Computed properties of WCu3Al2 (P63/mmc)

WCu3Al2 was built from TiCu3Al2 (P63/mmc) by replacing Ti by W.

Method
Our DFT code relaxed the cell in r2SCAN, with our DFT code's soft PAW datasets, plane waves to 500 eV, Gaussian smearing of 0.1 eV. That geometry also served for the hybrid HSE12+SOC (our DFT code). A copy was also relaxed with the hybrid HSE06 (our DFT code) and PBEsol (our DFT code).

Computing times, on virtual CPUs of a shared AMD EPYC server
Method | k-points | One run
r2SCAN (our DFT code) | 9×9×3 | 43 s on 1 CPU
r2SCAN (VASP) | 9×9×3 | not given
PBEsol (our DFT code) | 9×9×3 | 19 s on 1 CPU
LAK (VASP) | 9×9×3 | not given
HSE12+SOC (our DFT code) | 9×9×3 | 4.6 min on 16 CPUs
HSE06 (our DFT code) | 9×9×3 | 82 s on 8 CPUs
One run is the wall time to compute the 12-atom cell from scratch, at fixed geometry with those k-points, plus any analysis of its bands, orbitals and charges, which differs between methods.

HSE06 tends to make a metal's bands too wide and its moments too large, so a GGA is often nearer to measurement. HSE12+SOC tends to make a metal's bands too wide and its moments too large, so a GGA is often nearer to measurement. HSE12 is a refit of the screened hybrid HSE06, with more exact exchange. The density of states is a broadened average over interpolated bands, and can be 20% or more from the value at the Fermi level itself.

Properties
Formation energy (eV/atom): r2SCAN gives 0.015, HSE06 gives 0.051, PBEsol gives 0.008
Volume per atom (Å³): r2SCAN gives 13.19, HSE06 gives 13.41, PBEsol gives 13.10
Bulk modulus (GPa): PBEsol gives 167
Density of states within 0.4 eV of E_F (states/eV per atom): r2SCAN gives 0.40, HSE06 gives 0.29, PBEsol gives 0.46, HSE12+SOC gives 0.24
Shear modulus (GPa): PBEsol gives 60
Debye temperature from elasticity (K): PBEsol gives 366
Highest phonon at Γ (cm⁻¹): PBEsol gives 360

It has no band gap in r2SCAN. It has none in HSE12+SOC or HSE06 either. The machine-learned potential SevenNet-0 disagrees on the shear modulus, giving 26 GPa. The force field EAM disagrees on the volume per atom, giving 14.38 Å³.

Stability
At 0 K, PBEsol finds no imaginary vibration at the zone centre.

Structure
The crystal is hexagonal, P63/mmc (No. 194), with a = 4.085 Å, c = 10.954 Å. Its sites are Al 4f (2/3, 1/3, 0.1068); W 2b (0, 0, 1/4); Cu 2a (0, 0, 0), 4f (1/3, 2/3, 0.1350).